Co2Pt2Ni (Imm2)

This crystal was built from Co2Pt2Cu (Imm2; itself made from Co by substitution) by replacing Cu by Ni.

Structure relaxed by PBEsol in the program VASP. Also run on that structure: r2SCAN (VASP) and SCAN+rVV10 (VASP). Relaxed separately: the machine-learned potential PET-OMat-S.

Computing times, on virtual CPUs of a shared Intel Xeon server
Method | k-points | One run
PBEsol (VASP) | 14×14×14 | not given
r2SCAN (VASP) | 14×14×14 | not given
SCAN+rVV10 (VASP) | 14×14×14 | not given
PET-OMat-S | n/a | under 1 s on 1 CPU
PBEsol+DMFT (w2dynamics) | 14×14×14 | 13 min on 16 CPUs
One run is the wall time to compute the 5-atom cell from scratch, at fixed geometry with those k-points, plus any analysis of its bands, orbitals and charges, which differs between methods. DMFT's k-points and times are for primitive cells, which can have fewer atoms, and one run covers its bands and all the iterations of its loop.

SCAN+rVV10 is the meta-GGA SCAN with nonlocal correlation for dispersion forces. The density of states is a broadened average over interpolated bands, and can be 20% or more from the value at the Fermi level itself. Bulk Co2Pt2Ni was computed with parallel spins. At its relaxed geometry under PBEsol, one antiparallel start ends about 155 meV per magnetic atom higher, and no other order was tried.

The crystal is orthorhombic (Imm2). Its primitive cell in POSCAR format:
Co2Pt2Ni
1.0
-2.6335 0 0
0 3.5606 0
1.3168 -1.7803 -6.6547
Co Ni Pt
2 1 2
Direct
0.3884 0.3884 0.7769
0.8008 0.8008 0.6017
0.2107 0.2107 0.4214
0.9896 0.9896 0.9792
0.6105 0.6105 0.2209

At 0 K, PET-OMat-S finds no imaginary vibration in a supercell of 40 atoms.

Property | Method and value
Formation energy (eV/atom) | PBEsol gives −0.021, PET-OMat-S gives −0.042
Spin moment per atom (μB) | PBEsol gives 0.98, r2SCAN gives 1.06, SCAN+rVV10 gives 1.07
Volume per atom (Å³) | PBEsol gives 12.48, PET-OMat-S gives 12.98
Bulk modulus (GPa) | PET-OMat-S gives 202
Density of states at E_F (states/eV per atom) | PBEsol gives 1.13, r2SCAN gives 0.93, SCAN+rVV10 gives 0.87

It has no band gap in PBEsol, and the states at the Fermi level are mainly Co d, Pt d and Ni d. Dynamical mean-field theory (PBEsol+DMFT in w2dynamics; U = 7.3 eV and J = 0.88 eV on Co d; U = 8.5 eV and J = 0.93 eV on Ni d) describes the paramagnet at 600 K. Such results depend on U and J. The paramagnet is a metal whose quasiparticles are damped, so its mass enhancement is rough. It has a mass enhancement of 2.6 and unscreened d moments of up to 1.2 μB.